Relaxed structures: La3Ir7Cu2

One point defect at a time was put into La3Ir7Cu2: Cu-on-La antisite (20-fold site); Ir vacancy (7-fold site). The perfect cell has 36 atoms. Its lattice was held, and the atoms relaxed.

La3Ir7Cu2 (C2/m), relaxed in r2SCAN:
{"group": "C2/m", "cell": {"a": 9.341, "b": 5.393, "c": 9.077, "beta": 110.06}, "sites": [["Cu", "4i", 0.166, 0.5, 0.9977], ["Ir", "2d", 0, 0.5, 0.5], ["Ir", "4i", 0.0822, 0.5, 0.2411], ["Ir", "8j", 0.1706, 0.2471, 0.7587], ["La", "2a", 0, 0, 0], ["La", "4i", 0.14, 0, 0.4201]]}

La3Ir7Cu2 (C2/m), relaxed in PBEsol:
{"group": "C2/m", "cell": {"a": 9.27, "b": 5.352, "c": 9.015, "beta": 110.05}, "sites": [["Cu", "4i", 0.166, 0.5, 0.9977], ["Ir", "2d", 0, 0.5, 0.5], ["Ir", "4i", 0.0823, 0.5, 0.2416], ["Ir", "8j", 0.1704, 0.2472, 0.7583], ["La", "2a", 0, 0, 0], ["La", "4i", 0.1404, 0, 0.4211]]}

A neutral Cu-on-La antisite (20-fold site) in La3Ir7Cu2 (C2/m), 36-atom cell, relaxed in r2SCAN:
36
Lattice="2.6965 1.5568 8.5266 -8.0895 -4.6705 0 8.0895 -4.6705 0" pbc="T T T"
Cu -0.042 -6.435 0.004
Cu -5.236 -6.311 0.016
Cu 5.51 -6.098 0.001
La 2.623 -4.7 0.003
Ir 4.007 -7.009 2.043
Ir -5.406 -4.653 2.047
Ir -0.028 -4.643 1.973
Ir 1.328 -2.326 2.018
Ir -1.428 -6.953 2.063
Ir 1.367 -6.968 2.078
Ir 5.309 -4.646 2.094
Ir -1.385 -2.372 2.084
Ir 4.056 -2.35 2.088
La 8.061 -4.637 3.338
La 2.666 -4.68 3.598
La -2.734 -4.646 3.609
Ir -0.032 -6.191 4.227
Ir 5.362 -6.243 4.281
Ir 2.705 -1.554 4.268
La -0.01 -3.06 4.893
La 5.382 -3.133 4.951
La 2.629 -7.776 5.136
Ir -1.37 -5.419 6.431
Ir 1.296 -5.359 6.431
Ir 3.998 -5.398 6.448
Ir 7.998 -3.123 6.395
Ir 1.255 -0.776 6.408
Ir 6.721 -5.441 6.497
Ir -2.721 -3.119 6.502
Ir 2.665 -3.1 6.521
Ir 4.039 -0.752 6.49
Cu 5.256 -6.253 8.518
Cu -4.535 -3.543 8.5
La 0.015 -3.06 8.515
Cu 8.187 -1.654 8.499
Cu 2.619 -1.34 8.499

A neutral Cu-on-La antisite (20-fold site) in La3Ir7Cu2 (C2/m), 36-atom cell, relaxed in PBEsol:
36
Lattice="2.676 1.545 8.469 -8.0281 -4.6351 0 8.0281 -4.6351 0" pbc="T T T"
Cu -0.039 -6.387 0.004
Cu 5.471 -6.057 0.001
La 2.611 -4.66 0.002
Cu 2.806 -1.618 0.016
Ir 3.982 -6.956 2.025
Ir -5.367 -4.619 2.038
Ir -0.025 -4.612 1.955
Ir 1.314 -2.306 2.014
Ir -1.409 -6.912 2.055
Ir 1.351 -6.927 2.069
Ir 5.28 -4.612 2.084
Ir -1.367 -2.347 2.077
Ir 4.024 -2.333 2.071
La 8 -4.608 3.365
La -2.705 -4.616 3.587
La 2.647 -4.641 3.576
Ir -0.03 -6.147 4.199
Ir 2.683 -1.542 4.237
Ir 5.325 -6.194 4.251
La 5.335 -3.105 4.91
La -0.008 -3.047 4.859
La 2.621 -7.716 5.057
Ir 7.948 -3.099 6.348
Ir -1.362 -5.382 6.388
Ir 3.966 -5.367 6.398
Ir 1.292 -5.33 6.381
Ir 1.255 -0.764 6.359
Ir 4.004 -0.743 6.44
Ir 6.671 -5.399 6.453
Ir -2.704 -3.096 6.453
Ir 2.647 -3.078 6.482
Cu -4.546 -3.473 8.446
Cu 8.116 -1.634 8.44
Cu 2.6 -1.336 8.442
Cu 5.226 -6.199 8.46
La 0.011 -3.044 8.458

A neutral Ir vacancy (7-fold site) in La3Ir7Cu2 (C2/m), 36-atom cell, relaxed in r2SCAN:
35
Lattice="2.6965 1.5568 8.5266 -8.0895 -4.6705 0 8.0895 -4.6705 0" pbc="T T T"
La -0.005 -9.294 0.046
Cu 0.002 -6.195 0.019
La 2.707 -4.673 0.032
Cu 2.664 -1.553 0.016
La -2.734 -4.694 0.051
Ir 5.408 -4.663 2.033
Ir -4.051 -2.354 2.046
Ir -1.322 -2.336 2.022
Ir -1.36 -7.013 2.06
Ir 1.362 -7.023 2.072
Ir -5.397 -4.654 2.07
Ir -0.004 -4.638 2.066
Ir 1.324 -2.341 2.057
Ir 4.06 -2.349 2.066
La 2.689 -4.719 3.587
La -2.67 -4.632 3.598
La 0.009 -0.008 3.602
Ir -2.708 -1.571 4.245
Ir 2.777 -1.615 4.244
Ir -0.002 -6.194 4.257
La 5.425 -3.134 4.88
La -5.423 -3.192 5.016
La 0.056 -3.051 5.027
Ir 4.032 -5.414 6.449
Ir 2.744 -3.115 6.434
Ir 4.067 -0.82 6.431
Ir -1.389 -5.455 6.454
Ir 1.357 -5.44 6.481
Ir 6.713 -5.364 6.476
Ir -2.702 -3.125 6.473
Ir 8.001 -3.132 6.48
Cu -0.013 -6.21 8.509
Cu 5.381 -6.232 8.51
Cu 2.709 -1.565 8.453
Cu 0.013 -0.021 8.489

A neutral Ir vacancy (7-fold site) in La3Ir7Cu2 (C2/m), 36-atom cell, relaxed in PBEsol:
35
Lattice="2.676 1.545 8.469 -8.0281 -4.6351 0 8.0281 -4.6351 0" pbc="T T T"
La 0 -9.221 0.046
Cu 0.003 -6.149 0.019
La -2.713 -4.663 0.049
La 2.687 -4.639 0.03
Cu 2.645 -1.543 0.015
Ir -1.348 -6.961 2.05
Ir 5.368 -4.63 2.021
Ir -4.017 -2.334 2.033
Ir -1.312 -2.319 2.022
Ir 1.314 -2.322 2.045
Ir 1.352 -6.968 2.063
Ir -5.356 -4.62 2.058
Ir -0.004 -4.605 2.054
Ir 4.028 -2.332 2.056
La 2.671 -4.677 3.569
La -2.655 -4.603 3.579
La 0.009 -0.006 3.59
Ir -0.001 -6.149 4.229
Ir -2.686 -1.558 4.217
Ir 2.75 -1.6 4.218
La 5.38 -3.108 4.846
La -5.378 -3.161 4.966
La 0.051 -3.034 4.977
Ir -1.381 -5.417 6.407
Ir 1.345 -5.398 6.434
Ir 4.004 -5.37 6.404
Ir 6.666 -5.328 6.428
Ir -2.683 -3.1 6.425
Ir 2.715 -3.088 6.391
Ir 7.946 -3.109 6.432
Ir 4.029 -0.808 6.387
Cu 2.674 -1.544 8.395
Cu 0.033 -0.031 8.428
Cu -0.014 -6.165 8.451
Cu 5.342 -6.184 8.452
